Relaxed structures: Ca5TaN4F2

One point defect at a time was put into Ca5TaN4F2: N vacancy (4-fold site); Ca vacancy (4-fold site); N interstitial. The perfect cell has 36 atoms. Its lattice was held, and the atoms relaxed.

A neutral N vacancy (4-fold site) in Ca5TaN4F2 (Amm2), 36-atom cell, relaxed in r2SCAN:
35
Lattice="6.9927 4.8042 2.8925 -6.9927 4.8042 -2.8925 -6.9927 0 5.785" pbc="T T T"
Ca -7.025 4.804 -2.608
N -4.976 4.804 -1.701
Ca -1.865 3.116 -0.055
Ca -1.865 6.492 -0.055
Ca -5.113 3.167 0.026
Ca -5.113 6.441 0.026
F 0.023 2.548 1.715
F 0.023 7.06 1.715
N -3.472 3.164 1.752
N 3.482 3.19 1.787
N -3.472 6.444 1.752
N 3.482 6.419 1.787
F -6.991 2.559 1.88
F -6.991 7.049 1.88
Ta -3.302 4.804 2.736
Ca -5.037 1.701 2.832
Ca -6.938 4.804 2.847
Ca -5.037 7.907 2.832
Ca -1.842 1.647 2.89
Ta -10.452 4.804 2.878
Ca -0.051 4.804 2.859
Ta 3.421 4.804 2.914
Ca -1.842 7.961 2.89
N -8.876 4.804 4.015
N 1.851 4.804 4.099
N 4.938 4.804 4.109
N -1.994 4.804 4.185
F -7.007 1.805 4.603
F -7.007 7.803 4.603
N -3.537 1.618 4.657
N -3.537 7.991 4.657
Ca -1.964 3.06 5.752
Ca -1.964 6.548 5.752
Ca -5.136 2.966 5.874
Ca -5.136 6.642 5.874

A neutral Ca vacancy (4-fold site) in Ca5TaN4F2 (Amm2), 36-atom cell, relaxed in r2SCAN:
35
Lattice="6.9927 4.8042 2.8925 -6.9927 4.8042 -2.8925 -6.9927 0 5.785" pbc="T T T"
N -5.149 4.804 -1.626
Ca -5.051 3.041 -0.015
Ca -1.883 3.095 -0.024
Ca -1.883 6.513 -0.024
Ca -5.051 6.567 -0.015
F 0.025 3.078 1.531
F 0.025 6.53 1.531
N -3.518 3.201 1.823
N 3.523 3.22 1.838
N -3.518 6.408 1.823
N 3.523 6.389 1.838
Ca -5.16 1.803 2.893
Ca -1.965 1.767 2.896
Ca -5.16 7.805 2.893
Ca -1.965 7.842 2.896
Ta -10.521 4.804 3.01
Ta -3.544 4.804 3.002
Ta 3.567 4.804 3.002
Ca 0.024 4.804 3.153
F 0 2.351 4.23
N -9.062 4.804 4.243
N -5.032 4.804 4.203
N -1.974 4.804 4.162
N 2.034 4.804 4.191
N 5.154 4.804 4.18
F 0 7.257 4.23
F -6.987 2.055 4.64
F -6.987 7.553 4.64
N -3.506 1.599 4.728
N -3.506 8.009 4.728
Ca -1.865 3.022 5.775
Ca -5.067 3.103 5.752
Ca -5.067 6.505 5.752
Ca -1.865 6.586 5.775
Ca 0.005 4.804 8.637

A neutral Ca vacancy (4-fold site) in Ca5TaN4F2 (Amm2), 36-atom cell, relaxed in PBEsol:
35
Lattice="6.9619 4.7664 2.875 -6.9619 4.7664 -2.875 -6.9619 0 5.75" pbc="T T T"
N -5.134 4.766 -1.612
Ca -5.028 3.027 -0.011
Ca -1.881 3.07 -0.022
Ca -5.028 6.506 -0.011
Ca -1.881 6.463 -0.022
F 0.018 3.033 1.516
F 0.018 6.5 1.516
N -3.494 3.165 1.811
N 3.5 3.182 1.824
N -3.494 6.367 1.811
N 3.5 6.35 1.824
Ca -1.948 1.747 2.881
Ca -5.123 1.793 2.873
Ca -5.123 7.74 2.873
Ca -1.948 7.786 2.881
Ta -10.48 4.766 2.99
Ta -3.513 4.766 2.989
Ta 3.542 4.766 2.986
Ca 0.028 4.766 3.116
F 0.006 2.333 4.211
N -9.021 4.766 4.222
N -5.004 4.766 4.184
N -1.943 4.766 4.152
N 2.01 4.766 4.181
N 5.126 4.766 4.161
F 0.006 7.199 4.211
F -6.961 2.009 4.582
F -6.961 7.524 4.582
N -3.49 1.599 4.694
N -3.49 7.933 4.694
Ca -1.868 2.997 5.74
Ca -5.047 3.078 5.721
Ca -5.047 6.454 5.721
Ca -1.868 6.536 5.74
Ca -0.004 4.766 8.6

A neutral N interstitial in Ca5TaN4F2 (Amm2), 36-atom cell, relaxed in r2SCAN:
37
Lattice="6.9927 4.8042 2.8925 -6.9927 4.8042 -2.8925 -6.9927 0 5.785" pbc="T T T"
N -5.127 5.109 -1.63
Ca -4.681 3.238 -0.16
Ca -1.951 6.274 -0.096
Ca -1.532 3.111 0.137
Ca -5.13 6.654 0.082
Ca -0.018 9.269 0.237
N -0.016 4.956 0.291
F -6.934 6.627 1.72
N -3.231 3.291 1.779
N 3.602 6.336 1.818
N -3.585 6.486 1.823
F -7.035 3.186 1.943
N 3.409 3.267 1.866
F -0.015 2.678 1.973
F 0.181 7.408 1.979
Ca 0.061 5.045 2.668
Ca -5.215 8.023 2.831
Ca -5.023 2.062 2.89
Ta -10.634 4.866 2.906
Ta -3.36 4.876 2.923
Ca -1.976 7.839 2.944
Ca -1.843 1.692 2.96
Ta 3.505 4.832 3.049
Ca -6.995 4.997 3.497
N -9.139 4.437 4.025
N -4.841 4.445 4.062
N -1.828 5.204 4.108
N 1.898 4.978 4.16
F -7.272 7.748 4.226
N 5.061 4.789 4.258
F -6.968 1.727 4.593
N -3.425 1.667 4.693
N -3.835 8.07 4.692
Ca -2.22 3.422 5.731
Ca -5.015 6.141 5.778
Ca -5.344 3.002 5.921
Ca -1.916 6.924 5.882

A neutral N interstitial in Ca5TaN4F2 (Amm2), 36-atom cell, relaxed in PBEsol:
37
Lattice="6.9619 4.7664 2.875 -6.9619 4.7664 -2.875 -6.9619 0 5.75" pbc="T T T"
N -5.111 5.069 -1.623
Ca -4.649 3.214 -0.171
Ca -1.949 6.225 -0.096
Ca -1.524 3.082 0.139
Ca -5.112 6.594 0.083
Ca -0.022 9.2 0.234
N -0.016 4.919 0.284
F -6.895 6.564 1.713
N -3.22 3.254 1.76
N 3.586 6.287 1.794
N -3.57 6.451 1.806
N 3.388 3.224 1.85
F -0.016 2.662 1.964
F -7.002 3.154 1.951
F 0.183 7.354 1.978
Ca 0.061 5.012 2.652
Ca -5.192 7.962 2.814
Ca -1.835 1.681 2.944
Ca -4.998 2.043 2.869
Ta -10.585 4.831 2.885
Ta -3.345 4.84 2.903
Ca -1.971 7.781 2.925
Ta 3.487 4.789 3.032
Ca -6.965 4.949 3.478
N -9.098 4.395 4.013
N -4.822 4.404 4.046
N 1.882 4.94 4.139
N -1.815 5.167 4.082
N 5.041 4.754 4.238
F -7.244 7.703 4.197
F -6.94 1.707 4.576
N -3.408 1.671 4.658
N -3.805 7.998 4.655
Ca -2.218 3.406 5.7
Ca -4.986 6.093 5.737
Ca -1.905 6.867 5.845
Ca -5.321 2.974 5.887
